Relaxed structures: UVC2

A uniaxial stress strained UVC2 along [001]. Positive strain is tensile. Indices refer to the conventional cell of the ordered crystal (Pnma). The atoms and the rest of the lattice relaxed, so that the only stress is the imposed one.

UVC2 (Pnma), +0.75% uniaxial strain along [001], relaxed in r2SCAN:
{"group": "Pnma", "cell": {"a": 5.542, "b": 3.182, "c": 10.815}, "sites": [["C", "4c", 0.1672, 0.25, 0.7455], ["C", "4c", 0.2338, 0.25, 0.0093], ["U", "4c", 0.0788, 0.25, 0.3583], ["V", "4c", 0.079, 0.75, 0.1001]]}

UVC2 (Pnma), +0.75% uniaxial strain along [001], relaxed in PBEsol:
{"group": "Pnma", "cell": {"a": 5.507, "b": 3.131, "c": 10.767}, "sites": [["C", "4c", 0.1697, 0.25, 0.746], ["C", "4c", 0.2341, 0.25, 0.0092], ["U", "4c", 0.0784, 0.25, 0.359], ["V", "4c", 0.0775, 0.75, 0.1012]]}

UVC2 (Pnma), +1.5% uniaxial strain along [001], relaxed in r2SCAN:
{"group": "Pnma", "cell": {"a": 5.534, "b": 3.173, "c": 10.896}, "sites": [["C", "4c", 0.1678, 0.25, 0.7455], ["C", "4c", 0.234, 0.25, 0.0093], ["U", "4c", 0.0788, 0.25, 0.3582], ["V", "4c", 0.0786, 0.75, 0.1002]]}

UVC2 (Pnma), +1.5% uniaxial strain along [001], relaxed in PBEsol:
{"group": "Pnma", "cell": {"a": 5.496, "b": 3.122, "c": 10.848}, "sites": [["C", "4c", 0.1699, 0.25, 0.746], ["C", "4c", 0.2344, 0.25, 0.0091], ["U", "4c", 0.0786, 0.25, 0.359], ["V", "4c", 0.0773, 0.75, 0.1012]]}

UVC2 (Pnma), +2.25% uniaxial strain along [001], relaxed in r2SCAN:
{"group": "Pnma", "cell": {"a": 5.525, "b": 3.165, "c": 10.976}, "sites": [["C", "4c", 0.1683, 0.25, 0.7454], ["C", "4c", 0.2342, 0.25, 0.0093], ["U", "4c", 0.0789, 0.25, 0.3582], ["V", "4c", 0.0783, 0.75, 0.1002]]}

UVC2 (Pnma), +2.25% uniaxial strain along [001], relaxed in PBEsol:
{"group": "Pnma", "cell": {"a": 5.485, "b": 3.114, "c": 10.928}, "sites": [["C", "4c", 0.1701, 0.25, 0.7459], ["C", "4c", 0.2347, 0.25, 0.0091], ["U", "4c", 0.0789, 0.25, 0.359], ["V", "4c", 0.0771, 0.75, 0.1013]]}

UVC2 (Pnma), +2.25% uniaxial strain along [001], other dimensions held, relaxed in r2SCAN:
{"group": "Pnma", "cell": {"a": 5.552, "b": 3.19, "c": 10.976}, "sites": [["C", "4c", 0.1674, 0.25, 0.7453], ["C", "4c", 0.2338, 0.25, 0.0092], ["U", "4c", 0.0787, 0.25, 0.3581], ["V", "4c", 0.0789, 0.75, 0.0999]]}

UVC2 (Pnma), +2.25% uniaxial strain along [001], other dimensions held, relaxed in PBEsol:
{"group": "Pnma", "cell": {"a": 5.517, "b": 3.139, "c": 10.928}, "sites": [["C", "4c", 0.1696, 0.25, 0.7458], ["C", "4c", 0.2343, 0.25, 0.009], ["U", "4c", 0.0786, 0.25, 0.3589], ["V", "4c", 0.0775, 0.75, 0.1011]]}
